Computed properties of GeInSb3S7 (P3m1)

This crystal was modelled from GeBiSb3Te7 (P3m1; itself made from GeSb4Te7 by substitution) by replacing Te by S, then replacing Bi by In.

Method
Our DFT code relaxed the cell in rVV10, with our DFT code's soft PAW datasets, plane waves to 420 eV, Gaussian smearing of 0.02 eV. That geometry also served for the hybrid B3LYP (VASP) and r2SCAN+rVV10 (VASP).

Computing times, on virtual CPUs of a shared Intel Xeon (Granite Rapids) server
Method | k-points | One run
rVV10 (our DFT code) | 8×8×1 | 71 s on 1 CPU
r2SCAN+rVV10 (VASP) | 8×8×1 | not given
B3LYP (VASP) | 4×4×1 | not given
One run is the wall time to compute the 12-atom cell from scratch, at fixed geometry with those k-points, plus any analysis of its bands, orbitals and charges, which differs between methods.

The formation energy's elemental references include the S8 molecule. The geometry comes from the rVV10 functional, which tends to make lattice constants too large, by up to about 3%.

Structure
data_GeInSb3S7
_symmetry_space_group_name_H-M 'P3m1'
_symmetry_Int_Tables_number 156
_cell_length_a 3.941
_cell_length_b 3.941
_cell_length_c 21.445
_cell_angle_alpha 90
_cell_angle_beta 90
_cell_angle_gamma 120
loop_
_atom_site_label
_atom_site_fract_x
_atom_site_fract_y
_atom_site_fract_z
Ge1 0 0 0.4987
Sb1 0.6667 0.3333 0.9188
Sb2 0.3333 0.6667 0.3383
Sb3 0.6667 0.3333 0.6592
S1 0.3333 0.6667 0.8518
S2 0.6667 0.3333 0.1439
S3 0 0 0.7268
S4 0.6667 0.3333 0.4264
S5 0.3333 0.6667 0.5724
S6 0 0 0.0054
S7 0 0 0.2712
In1 0.3333 0.6667 0.087

Stability
At 0 K, rVV10 finds it unstable, with imaginary vibration at the zone centre (down to 30i cm⁻¹).

Properties
Property | rVV10 | B3LYP | r2SCAN+rVV10
Band gap (eV) | 0.55 | 1.47 | 0.71
Formation energy (eV/atom) | −0.430 | n/a | n/a
Volume per atom (Å³) | 24.04 | n/a | n/a
Harmonic-mean electron mass (m_e) | 0.234 | n/a | 0.245

In rVV10 the gap is direct; the valence edge is mainly S p; the conduction edge is mainly Sb p, Ge p and S s.